Computed properties of In2GaAlSe6 (Cm)

In2GaAlSe6 was built from In2GaAlO6 (Cm; itself made from Ga2O3 by substitution) by replacing O by Se.

VASP relaxed the cell in PBE, with PBE PAW potentials (Al, Ga_d, Se, In_d), a 520 eV cutoff, Gaussian smearing of 0.02 eV. That geometry also served for the hybrid HSE06@PBE (GPAW) and mBJ (VASP). A copy was also relaxed with the machine-learned potential MACE-MPA-0+D3(BJ).

Computing times, on virtual CPUs of a shared server
Method | k-points | One run
PBE (VASP) | 7×4×7 | not given
mBJ (VASP) | 7×4×7 | not given
HSE06@PBE (GPAW) | 4×2×4 | 9 min on 4 CPUs
MACE-MPA-0+D3(BJ) | n/a | under 1 s on 1 CPU
One run is the wall time to compute the 10-atom cell from scratch, at fixed geometry with those k-points, plus any analysis of its bands, orbitals and charges, which differs between methods.

The HSE06@PBE k-mesh misses a band edge, which was reached by a step of 0.14 eV along the PBE bands. In PBE, the valence edge lies off the points of symmetry and was only roughly located, which at times puts the hole mass 10% or more off.

Monoclinic, Cm (No. 8), with a = 16.705 Å, b = 3.988 Å, c = 7.798 Å, β = 102.7°
Se 2a (0.5017, 0, 0.321), 2a (0.4970, 0, 0.800), 2a (0.1722, 0, 0.567), 2a (0.8298, 0, 0.442), 2a (0.8184, 0, 0.865), 2a (0.1851, 0, 0.077)
Al 2a (0.3373, 0, 0.667)
Ga 2a (0.0849, 0, 0.791)
In 2a (0.6602, 0, 0.295), 2a (0.9134, 0, 0.174)

Al has 6 Se at 2.58 to 2.70 Å; Ga has 4 Se at 2.48 to 2.51 Å.

Property | Method and value
Band gap (eV) | PBE gives 0.49, HSE06@PBE gives 1.00, mBJ gives 1.12
Formation energy (eV/atom) | PBE gives −0.547, MACE-MPA-0+D3(BJ) gives −0.588
Volume per atom (Å³) | PBE gives 25.34, MACE-MPA-0+D3(BJ) gives 24.29
Bulk modulus (GPa) | MACE-MPA-0+D3(BJ) gives 51
Harmonic-mean electron mass (m_e) | PBE gives 0.155
Harmonic-mean hole mass (m_e) | PBE gives 0.78

In PBE the gap is indirect; the valence edge is mainly Se p.

At 0 K, MACE-MPA-0+D3(BJ) finds no imaginary vibration in a supercell of 20 atoms.